TiAlSe (P4/nmm)

TiAlSe was derived from ZrGaSe (P4/nmm) by replacing Ga by Al, then replacing Zr by Ti.

Method
Structure relaxed by PBEsol in our DFT code. Relaxed separately: the hybrid HSE06 (our DFT code), the machine-learned potential MACE-MPA-0 and r2SCAN (our DFT code).

Computing times, on virtual CPUs of a shared AMD EPYC server
Method | k-points | One run
PBEsol (our DFT code) | 11×11×5 | 22 s on 1 CPU
r2SCAN (our DFT code) | 11×11×5 | 25 s on 1 CPU
HSE06 (our DFT code) | 9×9×4 | 42 s on 4 CPUs
RPA@r2SCAN (VASP) | n/a | not given
MACE-MPA-0 | n/a | under 1 s on 1 CPU
PBEsol+DMFT (w2dynamics) | 10×10×4 | not given
One run is the wall time to compute the 6-atom cell from scratch, at fixed geometry with those k-points, plus any analysis of its bands, orbitals and charges, which differs between methods. The RPA's time for a cell covers about twenty starts of its program, on the primitive cell and several k-meshes, which count as one run. DMFT's k-points and times are for primitive cells, which can have fewer atoms, and one run covers its bands and all the iterations of its loop.

HSE06 tends to make a metal's bands too wide and its moments too large, so a GGA is often nearer to measurement. The density of states is a broadened average over interpolated bands, and can be 20% or more from the value at the Fermi level itself.

Structure
The crystal is tetragonal, P4/nmm (No. 129, origin choice 1), with a = 3.579 Å, c = 7.961 Å. Its sites are Al 2a (0, 0, 0); Se 2c (0, 1/2, 0.372); Ti 2c (1/2, 0, 0.276).

Properties
Property | Method and value
Formation energy (eV/atom) | PBEsol gives −0.683, HSE06 gives −0.697, MACE-MPA-0 gives −0.674, r2SCAN gives −0.712
Volume per atom (Å³) | PBEsol gives 17.00, HSE06 gives 17.23, MACE-MPA-0 gives 17.65, r2SCAN gives 17.51
Bulk modulus (GPa) | PBEsol gives 106, MACE-MPA-0 gives 88, r2SCAN gives 101
Density of states at E_F (states/eV per atom) | PBEsol gives 0.66, HSE06 gives 0.51, r2SCAN gives 0.62
Shear modulus (GPa) | PBEsol gives 43, MACE-MPA-0 gives 53, r2SCAN gives 48
Highest phonon at Γ (cm⁻¹) | PBEsol gives 435, HSE06 gives 434, MACE-MPA-0 gives 396, r2SCAN gives 429

It has no band gap in PBEsol, and the states at the Fermi level are mainly Ti d. It has none in HSE06 either. Dynamical mean-field theory (PBEsol+DMFT in w2dynamics; U = 3.7 eV and J = 0.57 eV on Ti d; a static U of 3 eV on Se p) describes the paramagnet at 600 K. Such results depend on U and J, and some true Mott insulators stay metals. The paramagnet is a Fermi liquid. It has a mass enhancement of 1.2 and no large unscreened d moment.

Stability
At 0 K, PBEsol finds no imaginary vibration at the zone centre, though HSE06 finds it unstable against strain. The RPA's numerical error is about 5 meV per atom in a crystal with a clear gap and 15 in one without, or at times three times that, so it doesn't resolve smaller differences. In RPA@r2SCAN (VASP), at the PBEsol geometry and so with some strain energy, this crystal's formation energy from the elements is −0.705 eV/atom.